Computed properties of Ta5MoC5 (P1)

This crystal was derived from Nb6C5 (C2/m) by replacing Nb by Mo, then replacing 83.3% of the Mo by Ta in an ordered pattern.

The geometry is from r2SCAN (our DFT code, 500 eV cutoff). Single-point runs followed with the hybrid HSE06 (our DFT code). Values from the machine-learned potential PET-MAD-S 1.6 follow a separate relaxation.

Computing times, on virtual CPUs of a shared AMD EPYC server
Method | k-points | One run
r2SCAN (our DFT code) | 8×8×7 | 2.3 min on 2 CPUs
r2SCAN (VASP) | 8×8×7 | not given
r2SCAN+rVV10 (our DFT code) | 8×8×7 | 2.4 min on 1 CPU
HSE06 (our DFT code) | 8×8×7 | 2.1 min on 8 CPUs
PET-MAD-S 1.6 | n/a | under 1 s on 1 CPU
One run is the wall time to compute the 11-atom cell from scratch, at fixed geometry with those k-points, plus any analysis of its bands, orbitals and charges, which differs between methods.

The formation energy's elemental references include diamond-cubic C. HSE06 tends to make a metal's bands too wide and its moments too large, so a GGA is often nearer to measurement. The density of states is a broadened average over interpolated bands, and can be 20% or more from the value at the Fermi level itself.

The crystal is triclinic (P1). Its primitive cell in POSCAR format:
Ta5MoC5
1.0
2.7246 -4.7476 -0.008
2.6913 4.7282 -0.0051
-1.8176 0.008 5.0847
C Ta Mo
5 5 1
Direct
0.9996 0.0026 0.9995
0.6632 0.332 0.0001
0.3372 0.6668 0.0019
0.8337 0.1616 0.4992
0.1635 0.8371 0.4986
0.2383 0.2392 0.7603
0.7635 0.7593 0.237
0.0681 0.4195 0.2479
0.581 0.9303 0.7526
0.4179 0.0684 0.2472
0.934 0.5832 0.7558

Property | r2SCAN | HSE06 | PET-MAD-S 1.6
Formation energy (eV/atom) | −0.647 | n/a | −0.629
Volume per atom (Å³) | 11.85 | n/a | 11.83
Bulk modulus (GPa) | n/a | n/a | 206
Density of states within 0.4 eV of E_F (states/eV per atom) | 0.33 | 0.28 | n/a

It has no band gap in r2SCAN, and the states at the Fermi level are mainly Ta d and Mo d. It has none in HSE06 either.

At 0 K, PET-MAD-S 1.6 finds no imaginary vibration at the zone centre. Its r2SCAN energy of mixing from Mo6C5 and Ta6C5 in the C2/m structure is −10 meV/atom.